Crystal record: ReMo2P3 (R32)

This crystal was modelled from WMo2P3 (R32; itself made from MoP by substitution) by replacing W by Re.

How was it computed?
We optimised the atoms and lattice with plane-wave PBEsol in Quantum ESPRESSO, keeping the symmetry. For comparison we relaxed it with the machine-learned potential PET-MAD-S 1.6 and revPBE (GPAW).

Computing times, on virtual CPUs of a shared server
Method | k-points | One run
PBEsol (Quantum ESPRESSO) | 9×9×9 | not given
revPBE (GPAW) | 9×9×9 | 3.1 min on 2 CPUs
r2SCAN (GPAW) | 9×9×9 | 2 min on 8 CPUs
PET-MAD-S 1.6 | n/a | under 1 s on 1 CPU
One run is the wall time to compute the 6-atom cell from scratch, at fixed geometry with those k-points, plus any analysis of its bands, orbitals and charges, which differs between methods.

The density of states is a broadened average over interpolated bands, and can be 20% or more from the value at the Fermi level itself. The formation energy's elemental references include orthorhombic P.

What does the calculation predict?
Property | Method and value
Formation energy (eV/atom) | PBEsol gives −0.610, PET-MAD-S 1.6 gives −0.535, revPBE gives −0.494
Volume per atom (Å³) | PBEsol gives 13.99, PET-MAD-S 1.6 gives 14.31, revPBE gives 14.57
Bulk modulus (GPa) | PET-MAD-S 1.6 gives 223
Density of states at E_F (states/eV per atom) | PBEsol gives 0.30, revPBE gives 0.33

It has no band gap in PBEsol, and the states at the Fermi level are mainly Mo d and Re d.

What is known of its stability?
At 0 K, PET-MAD-S 1.6 finds no imaginary vibration in a supercell of 48 atoms.

Where are the atoms?
data_ReMo2P3
_symmetry_space_group_name_H-M 'R32'
_symmetry_Int_Tables_number 155
_cell_length_a 5.568
_cell_length_b 5.568
_cell_length_c 9.38
_cell_angle_alpha 90
_cell_angle_beta 90
_cell_angle_gamma 120
loop_
_atom_site_label
_atom_site_fract_x
_atom_site_fract_y
_atom_site_fract_z
P1 0 0.6659 0.5
Mo1 0 0 0.3331
Re1 0 0 0